Monoclinic Cd2GaAl from first principles

Cd2GaAl was modelled from Zn2GaAl (C2/m) by replacing Zn by Cd.

Method
We optimised the atoms and lattice with plane-wave r2SCAN, keeping the symmetry. For comparison we relaxed it with the hybrid HSE06 and PBEsol.

Computing times, on virtual CPUs of a shared AMD EPYC server
Method | k-points | One run
r2SCAN | 13×13×7 | 2 min on 1 CPU
PBEsol | 13×13×7 | 66 s on 1 CPU
r2SCAN+SOC | 13×13×7 | 2.2 min on 2 CPUs
HSE06 | 11×11×6 | 49 s on 6 CPUs
One run is the wall time to compute the 4-atom cell from scratch, at fixed geometry with those k-points, plus any analysis of its bands, orbitals and charges, which differs between methods.

The Fermi velocity is from interpolated bands, which at times puts it 10 to 20% too low. HSE06 tends to make a metal's bands too wide and its moments too large, so a GGA is often nearer to measurement. The density of states is a broadened average over interpolated bands, and can be 20% or more from the value at the Fermi level itself.

Properties
Property | r2SCAN | HSE06 | PBEsol
Formation energy (eV/atom) | 0.130 | 0.102 | 0.075
Volume per atom (Å³) | 19.72 | 20.13 | 19.32
Density of states at E_F (states/eV per atom) | 0.32 | 0.31 | 0.34
Highest phonon at Γ (cm⁻¹) | 195 | 190 | 202
Mean Fermi velocity (10⁵ m/s) | 13.3 | 13.1 | 12.6

It has no band gap in r2SCAN. It has none in HSE06 either. The machine-learned potential PET-OMat-S has no result, as it relaxes the parent to another structure.

Stability
At 0 K, r2SCAN finds no imaginary vibration at the zone centre. In r2SCAN it is unstable against its elements.

Structure
data_Cd2GaAl
_symmetry_space_group_name_H-M 'C2/m'
_symmetry_Int_Tables_number 12
_cell_length_a 10.738
_cell_length_b 2.981
_cell_length_c 4.975
_cell_angle_alpha 90
_cell_angle_beta 97.81
_cell_angle_gamma 90
loop_
_atom_site_label
_atom_site_fract_x
_atom_site_fract_y
_atom_site_fract_z
Al1 0 0.5 0.5
Cd1 0.2448 0 0.7481
Ga1 0 0 0